NaMgCoF6 (C2)

The starting structure is that of NaCaAlF6 (P321), with Al replaced by Co, and Ca replaced by Mg.

Method
VASP relaxed the atoms and the lattice in PBE+U, with PBE PAW potentials (F, Na_pv, Mg, Co), a 520 eV cutoff, Gaussian smearing of 0.05 eV, U = 3.32 eV on Co d and 3×3×5 k-points along the computed cell's own vectors. r2SCAN was run once at that geometry, with no U, from the same starting spins. The spins are collinear and spin–orbit coupling is left out, so no moment has an orbital part. An atom's moment is the part within a sphere round it, so the atoms' moments needn't add up to the cell's. In a test, such moments on V to Ni lay typically 0.2 to 0.4 μB from measured ordered moments. In a test, a search of spin orders like the one below ended with antiparallel spins for three in four known antiferromagnets, and with parallel ones for seven in eight ferromagnets.

Computing times, on virtual CPUs of a shared Intel Xeon server
Method | k-points | Work | Runs | Total CPU time
PBE+U (VASP) | 3×3×5 | 1 cell of 27 atoms, relaxed | 29 | 32 h
r2SCAN (VASP) | 3×3×5 | 1 cell of 27 atoms, fixed geometry | 1 | 4.5 h
A total includes any relaxation, mostly from another method's geometry, and further runs for band edges, spin states, other properties or references, whose cells and meshes can differ.

The relaxed crystal lies within 0.1 Å of the higher symmetry P321. In a test of crystals so near a higher symmetry, about one in twenty had stopped over 1 meV per atom short of its minimum. The PBE+U formation energy is against the pure elements, each relaxed by the same method but with no U on Co. It includes the fitted corrections of Wang et al. (2021) that the Materials Project uses: −0.462 eV for each F and −1.638 eV for each Co. In a test on known compounds, such values lay typically 0.05 eV per atom from measured enthalpies, and over 0.18 in one case of ten. It doesn't show whether the crystal is stable against other compounds.

Structure
The crystal is monoclinic, C2 (No. 5), with a = 15.348 Å, b = 8.933 Å, c = 4.796 Å, β = 90.1°. These and the sites are of the conventional cell, and the computed one has 27 atoms.

Element | Site | Position | Spin moment in PBE+U (μB) | Spin moment in r2SCAN (μB)
F | 4c | 0.1269, 0.3360, 0.2668 | 0.10 | 0.10
F | 4c | 0.2344, 0.0267, 0.7297 | 0.13 | 0.14
F | 4c | 0.1037, 0.6398, 0.2683 | 0.10 | 0.11
F | 4c | 0.2174, 0.3480, 0.7453 | 0.11 | 0.12
F | 4c | 0.0650, 0.4985, 0.7416 | 0.11 | 0.12
F | 4c | 0.2828, 0.1578, 0.2553 | 0.09 | 0.09
F | 4c | 0.0645, 0.1469, 0.7897 | −0.11 | −0.11
F | 4c | 0.1068, 0.0213, 0.2102 | −0.11 | −0.11
F | 4c | 0.4579, 0.3294, 0.2101 | −0.11 | −0.11
Na | 4c | 0.3489, 0.3481, 0.5004 | 0.00 | 0.00
Na | 2b | 0, 0.3005, 1/2 | 0.00 | 0.00
Mg | 4c | 0.1794, 0.1815, 0.0044 | 0.00 | 0.00
Mg | 2a | 0, 0.6407, 0 | 0.00 | 0.00
Co | 4c | 0.3331, 0, 0.4943 | 3.27 | 3.24
Co | 2a | 0, 0.9991, 0 | −3.26 | −3.23

Results
Net spin moment of the 27-atom cell: PBE+U gives 4.00 μB, r2SCAN gives 4.00 μB
Formation energy: PBE+U gives −2.938 eV/atom
Volume: PBE+U gives 12.18 Å³ per atom

In PBE+U the state given has antiparallel spins that don't cancel, and a gap at the computed k-points. Its spins started with sizes of 4 μB on Co. The crystal was first relaxed from a start with parallel spins, and two other patterns of signs were then tried at that geometry. The lower lay 205 meV per atom of Co below the first state, so it was relaxed in its turn and was taken further. The first had parallel spins, with a net moment of 12.00 μB for this cell. An order that wasn't tried may lie lower. The same was done from low starting moments on Co, which ended 49 meV per atom higher, with no moment on Co. While the symmetry was kept, the lowest of these states had partly filled d levels and no gap. So it was relaxed again with no symmetry, which lets the d orbitals fill otherwise. That lowered it by 41 meV per atom, and gave the structure and values here. The orders weren't compared again. Any distortions of under 0.02 Å were then averaged out. The crystal started in the space group P321 and ended in C2. That change may belong to this one state at 0 K, and need not be seen in a sample.